Computed properties of ZrTiSiO (R3m)

This crystal was modelled from ZrTiCO (R3m; itself made from TiN by substitution) by replacing C by Si.

Method
The geometry is from PBEsol (VASP, 520 eV cutoff) under symmetry constraints. Single-point runs followed with MS2 (VASP). Values from the machine-learned potential MACE-MPA-0 and RPBE (Quantum ESPRESSO) follow a separate relaxation.

Computing times, on virtual CPUs of a shared server
Method | k-points | One run
PBEsol (VASP) | 13×13×13 | not given
RPBE (Quantum ESPRESSO) | 13×13×13 | 1.9 min on 2 CPUs
MS2 (VASP) | 13×13×13 | not given
MACE-MPA-0 | n/a | under 1 s on 1 CPU
One run is the wall time to compute the 4-atom cell from scratch, at fixed geometry with those k-points, plus any analysis of its bands, orbitals and charges, which differs between methods.

The cell's proportions changed by 46% as it relaxed. A machine-learned potential finds that this structure, once disturbed, distorts and gains at least 70 meV per atom. The density of states is a broadened average over interpolated bands, and can be 20% or more from the value at the Fermi level itself. The Fermi velocity is from interpolated bands, which at times puts it 10 to 20% too low.

Properties
Formation energy (eV/atom): PBEsol gives −1.466, MACE-MPA-0 gives −1.403, RPBE gives −1.224
Volume per atom (Å³): PBEsol gives 13.45, MACE-MPA-0 gives 14.21, RPBE gives 14.15
Bulk modulus (GPa): MACE-MPA-0 gives 145
Density of states at E_F (states/eV per atom): PBEsol gives 0.64, MS2 gives 0.58, RPBE gives 0.68
Mean Fermi velocity (10⁵ m/s): PBEsol gives 3.0, MS2 gives 3.1, RPBE gives 2.8

It has no band gap in PBEsol, and the states at the Fermi level are mainly Ti d and Zr d.

Stability
At 0 K, MACE-MPA-0 finds it unstable, with imaginary vibration in a supercell of 64 atoms (down to 156i cm⁻¹).

Structure
The crystal is trigonal, R3m (No. 160, hexagonal axes), with a = 2.954 Å, c = 21.367 Å. Its sites are Si 3a (0, 0, 0.2563); O 3a (0, 0, 0.7435); Ti 3a (0, 0, 0.0179); Zr 3a (0, 0, 0.4823).